Monoclinic Sn2Cd2SSe3 from first principles

Sn2Cd2SSe3 was derived from Sn2Ge2SSe3 (Pm; itself made from GeSe by substitution) by replacing Ge by Cd.

How was it computed?
Structure relaxed by rev-vdW-DF2 in the program VASP.

Computing times, on virtual CPUs of a shared server
Method | k-points | One run
rev-vdW-DF2 (VASP) | 9×10×4 | 3.3 min on 8 CPUs
One run is the wall time to compute the 8-atom cell from scratch, at fixed geometry with those k-points, plus any analysis of its bands, orbitals and charges, which differs between methods.

An atom moved by 1.1 Å as the cell relaxed, so its bonds may not be those that it was built with. The density of states is a broadened average over interpolated bands, and can be 20% or more from the value at the Fermi level itself. The formation energy's elemental references include the S8 molecule.

What does the calculation predict?
Formation energy (eV/atom): rev-vdW-DF2 gives −0.490
Volume per atom (Å³): rev-vdW-DF2 gives 25.01
Density of states at E_F (states/eV per atom): rev-vdW-DF2 gives 0.09

It has no band gap in rev-vdW-DF2. Local-orbital vdW-DF in the program SIESTA has no result, as its relaxation didn't settle in 14 steps.

Where are the atoms?
The crystal is monoclinic (Pm). Its primitive cell in extended XYZ format, in Å:
8
Lattice="4.1972 0 -0.0016 0 4.1754 0 -0.007 0 11.4168" pbc="T T T"
S 0.971 2.088 4.213
Cd 1.086 2.088 1.532
Cd 3.491 0 4.243
Se 0.962 2.088 10.118
Se 3.064 0 1.557
Se 3.042 0 6.967
Sn 3.115 0 10.07
Sn 1.028 2.088 6.959